Relaxed structures: NaBr

Shear strain was applied to NaBr between [110] and [001]. The strain is the decrease of the right angle between them, in hundredths of a radian. Only the atoms relaxed in the strained cells.

NaBr (Fm-3m), relaxed in r2SCAN (our DFT code):
{"group": "Fm-3m", "cell": {"a": 5.948}, "sites": [["Br", "4b", 0, 0, 0.5], ["Na", "4a", 0, 0, 0]]}

NaBr (Fm-3m), relaxed in WC (Quantum ESPRESSO):
{"group": "Fm-3m", "cell": {"a": 5.949}, "sites": [["Br", "4b", 0, 0, 0.5], ["Na", "4a", 0, 0, 0]]}

NaBr (Fm-3m), relaxed in TM (VASP):
{"group": "Fm-3m", "cell": {"a": 5.863}, "sites": [["Br", "4b", 0, 0, 0.5], ["Na", "4a", 0, 0, 0]]}

NaBr (Fm-3m), relaxed in r2SCAN+D3(BJ)-ATM (our DFT code):
{"group": "Fm-3m", "cell": {"a": 5.903}, "sites": [["Br", "4b", 0, 0, 0.5], ["Na", "4a", 0, 0, 0]]}

NaBr (Fm-3m), relaxed in HSE06 (our DFT code):
{"group": "Fm-3m", "cell": {"a": 5.992}, "sites": [["Br", "4b", 0, 0, 0.5], ["Na", "4a", 0, 0, 0]]}

NaBr (Fm-3m), relaxed in r2SCANh (VASP):
{"group": "Fm-3m", "cell": {"a": 5.914}, "sites": [["Br", "4b", 0, 0, 0.5], ["Na", "4a", 0, 0, 0]]}

NaBr (Fm-3m), relaxed in LDA (CP2K):
{"group": "Fm-3m", "cell": {"a": 5.82}, "sites": [["Br", "4b", 0, 0, 0.5], ["Na", "4a", 0, 0, 0]]}

NaBr (Fm-3m), +1.12% shear strain between [110] and [001], relaxed in r2SCAN (our DFT code):
{"group": "C2/m", "cell": {"a": 7.246, "b": 4.206, "c": 4.206, "beta": 124.84}, "sites": [["Br", "2d", 0, 0.5, 0.5], ["Na", "2a", 0, 0, 0]]}

NaBr (Fm-3m), +1.12% shear strain between [110] and [001], relaxed in PBEsol (VASP):
{"group": "C2/m", "cell": {"a": 7.207, "b": 4.183, "c": 4.183, "beta": 124.84}, "sites": [["Br", "2d", 0, 0.5, 0.5], ["Na", "2a", 0, 0, 0]]}

NaBr (Fm-3m), +1.12% shear strain between [110] and [001], relaxed in WC (Quantum ESPRESSO):
{"group": "C2/m", "cell": {"a": 7.248, "b": 4.207, "c": 4.207, "beta": 124.84}, "sites": [["Br", "2d", 0, 0.5, 0.5], ["Na", "2a", 0, 0, 0]]}

NaBr (Fm-3m), +1.12% shear strain between [110] and [001], relaxed in TM (VASP):
{"group": "C2/m", "cell": {"a": 7.143, "b": 4.146, "c": 4.146, "beta": 124.84}, "sites": [["Br", "2d", 0, 0.5, 0.5], ["Na", "2a", 0, 0, 0]]}

NaBr (Fm-3m), +1.12% shear strain between [110] and [001], relaxed in r2SCAN+D3(BJ)-ATM (our DFT code):
{"group": "C2/m", "cell": {"a": 7.192, "b": 4.174, "c": 4.174, "beta": 124.84}, "sites": [["Br", "2d", 0, 0.5, 0.5], ["Na", "2a", 0, 0, 0]]}

NaBr (Fm-3m), +1.12% shear strain between [110] and [001], relaxed in HSE06 (our DFT code):
{"group": "C2/m", "cell": {"a": 7.299, "b": 4.237, "c": 4.237, "beta": 124.84}, "sites": [["Br", "2d", 0, 0.5, 0.5], ["Na", "2a", 0, 0, 0]]}

NaBr (Fm-3m), +1.12% shear strain between [110] and [001], relaxed in r2SCANh (VASP):
{"group": "C2/m", "cell": {"a": 7.204, "b": 4.181, "c": 4.181, "beta": 124.84}, "sites": [["Br", "2d", 0, 0.5, 0.5], ["Na", "2a", 0, 0, 0]]}

NaBr (Fm-3m), +1.12% shear strain between [110] and [001], relaxed in LDA (CP2K):
{"group": "C2/m", "cell": {"a": 7.09, "b": 4.115, "c": 4.115, "beta": 124.84}, "sites": [["Br", "2d", 0, 0.5, 0.5], ["Na", "2a", 0, 0, 0]]}

NaBr (Fm-3m), +2.25% shear strain between [110] and [001], relaxed in r2SCAN (our DFT code):
{"group": "C2/m", "cell": {"a": 7.207, "b": 4.206, "c": 4.206, "beta": 124.4}, "sites": [["Br", "2d", 0, 0.5, 0.5], ["Na", "2a", 0, 0, 0]]}

NaBr (Fm-3m), +2.25% shear strain between [110] and [001], relaxed in PBEsol (VASP):
{"group": "C2/m", "cell": {"a": 7.168, "b": 4.183, "c": 4.183, "beta": 124.4}, "sites": [["Br", "2d", 0, 0.5, 0.5], ["Na", "2a", 0, 0, 0]]}

NaBr (Fm-3m), +2.25% shear strain between [110] and [001], relaxed in WC (Quantum ESPRESSO):
{"group": "C2/m", "cell": {"a": 7.209, "b": 4.207, "c": 4.207, "beta": 124.4}, "sites": [["Br", "2d", 0, 0.5, 0.5], ["Na", "2a", 0, 0, 0]]}

NaBr (Fm-3m), +2.25% shear strain between [110] and [001], relaxed in TM (VASP):
{"group": "C2/m", "cell": {"a": 7.105, "b": 4.146, "c": 4.146, "beta": 124.4}, "sites": [["Br", "2d", 0, 0.5, 0.5], ["Na", "2a", 0, 0, 0]]}

NaBr (Fm-3m), +2.25% shear strain between [110] and [001], relaxed in r2SCAN+D3(BJ)-ATM (our DFT code):
{"group": "C2/m", "cell": {"a": 7.153, "b": 4.174, "c": 4.174, "beta": 124.4}, "sites": [["Br", "2d", 0, 0.5, 0.5], ["Na", "2a", 0, 0, 0]]}

NaBr (Fm-3m), +2.25% shear strain between [110] and [001], relaxed in HSE06 (our DFT code):
{"group": "C2/m", "cell": {"a": 7.26, "b": 4.237, "c": 4.237, "beta": 124.4}, "sites": [["Br", "2d", 0, 0.5, 0.5], ["Na", "2a", 0, 0, 0]]}

NaBr (Fm-3m), +2.25% shear strain between [110] and [001], relaxed in r2SCANh (VASP):
{"group": "C2/m", "cell": {"a": 7.165, "b": 4.181, "c": 4.182, "beta": 124.4}, "sites": [["Br", "2d", 0, 0.5, 0.5], ["Na", "2a", 0, 0, 0]]}

NaBr (Fm-3m), +2.25% shear strain between [110] and [001], relaxed in LDA (CP2K):
{"group": "C2/m", "cell": {"a": 7.052, "b": 4.115, "c": 4.115, "beta": 124.4}, "sites": [["Br", "2d", 0, 0.5, 0.5], ["Na", "2a", 0, 0, 0]]}

NaBr (Fm-3m), +3.38% shear strain between [110] and [001], relaxed in r2SCAN (our DFT code):
{"group": "C2/m", "cell": {"a": 7.169, "b": 4.206, "c": 4.206, "beta": 123.97}, "sites": [["Br", "2d", 0, 0.5, 0.5], ["Na", "2a", 0, 0, 0]]}

NaBr (Fm-3m), +3.38% shear strain between [110] and [001], relaxed in PBEsol (VASP):
{"group": "C2/m", "cell": {"a": 7.13, "b": 4.183, "c": 4.183, "beta": 123.97}, "sites": [["Br", "2d", 0, 0.5, 0.5], ["Na", "2a", 0, 0, 0]]}

NaBr (Fm-3m), +3.38% shear strain between [110] and [001], relaxed in WC (Quantum ESPRESSO):
{"group": "C2/m", "cell": {"a": 7.17, "b": 4.207, "c": 4.207, "beta": 123.97}, "sites": [["Br", "2d", 0, 0.5, 0.5], ["Na", "2a", 0, 0, 0]]}

NaBr (Fm-3m), +3.38% shear strain between [110] and [001], relaxed in TM (VASP):
{"group": "C2/m", "cell": {"a": 7.066, "b": 4.146, "c": 4.146, "beta": 123.97}, "sites": [["Br", "2d", 0, 0.5, 0.5], ["Na", "2a", 0, 0, 0]]}

NaBr (Fm-3m), +3.38% shear strain between [110] and [001], relaxed in r2SCAN+D3(BJ)-ATM (our DFT code):
{"group": "C2/m", "cell": {"a": 7.115, "b": 4.174, "c": 4.175, "beta": 123.97}, "sites": [["Br", "2d", 0, 0.5, 0.5], ["Na", "2a", 0, 0, 0]]}

NaBr (Fm-3m), +3.38% shear strain between [110] and [001], relaxed in HSE06 (our DFT code):
{"group": "C2/m", "cell": {"a": 7.221, "b": 4.237, "c": 4.237, "beta": 123.97}, "sites": [["Br", "2d", 0, 0.5, 0.5], ["Na", "2a", 0, 0, 0]]}

NaBr (Fm-3m), +3.38% shear strain between [110] and [001], relaxed in r2SCANh (VASP):
{"group": "C2/m", "cell": {"a": 7.127, "b": 4.181, "c": 4.182, "beta": 123.97}, "sites": [["Br", "2d", 0, 0.5, 0.5], ["Na", "2a", 0, 0, 0]]}

NaBr (Fm-3m), +3.38% shear strain between [110] and [001], relaxed in LDA (CP2K):
{"group": "C2/m", "cell": {"a": 7.014, "b": 4.115, "c": 4.116, "beta": 123.97}, "sites": [["Br", "2d", 0, 0.5, 0.5], ["Na", "2a", 0, 0, 0]]}
